Relaxed structures: AuSn3

Films of AuSn3 with (110) faces were cut to different thicknesses. Each has the bulk's composition, and bare surfaces. The in-plane lattice was held at the bulk's, and all atoms relaxed.

The (110) surface of AuSn3 (P4/mmm), 4.2 Å film, relaxed in PBEsol (VASP):
8
Lattice="11.6786 0 0 0 4.1834 0 0 0 15.0886" pbc="T T F"
Sn 2.751 2.092 6.534
Sn 5.839 2.092 6.517
Sn 8.928 2.092 6.534
Au 0 2.092 6.659
Au 0 0 8.429
Sn 2.751 0 8.555
Sn 5.839 0 8.572
Sn 8.928 0 8.555

The (110) surface of AuSn3 (P4/mmm), 6.3 Å film, relaxed in PBEsol (VASP):
12
Lattice="11.6786 0 0 0 4.1834 0 0 0 17.1773" pbc="T T F"
Sn 2.643 2.092 6.548
Sn 9.036 2.092 6.548
Sn 5.839 2.092 6.585
Au 0 2.092 6.838
Au 0 0 8.589
Sn 2.824 0 8.589
Sn 5.839 0 8.589
Sn 8.854 0 8.589
Au 0 2.092 10.339
Sn 2.643 2.092 10.63
Sn 5.839 2.092 10.592
Sn 9.036 2.092 10.63

The (110) surface of AuSn3 (P4/mmm), 8.4 Å film, relaxed in PBEsol (VASP):
16
Lattice="11.6786 0 0 0 4.1834 0 0 0 19.266" pbc="T T F"
Sn 2.685 2.092 6.446
Sn 5.839 2.092 6.422
Sn 8.994 2.092 6.446
Au 0 2.092 7.004
Sn 2.769 0 8.548
Sn 5.839 0 8.543
Sn 8.909 0 8.548
Au 0 0 8.767
Au 0 2.092 10.499
Sn 2.769 2.092 10.718
Sn 5.839 2.092 10.723
Sn 8.909 2.092 10.718
Au 0 0 12.262
Sn 2.685 0 12.82
Sn 5.839 0 12.843
Sn 8.994 0 12.82
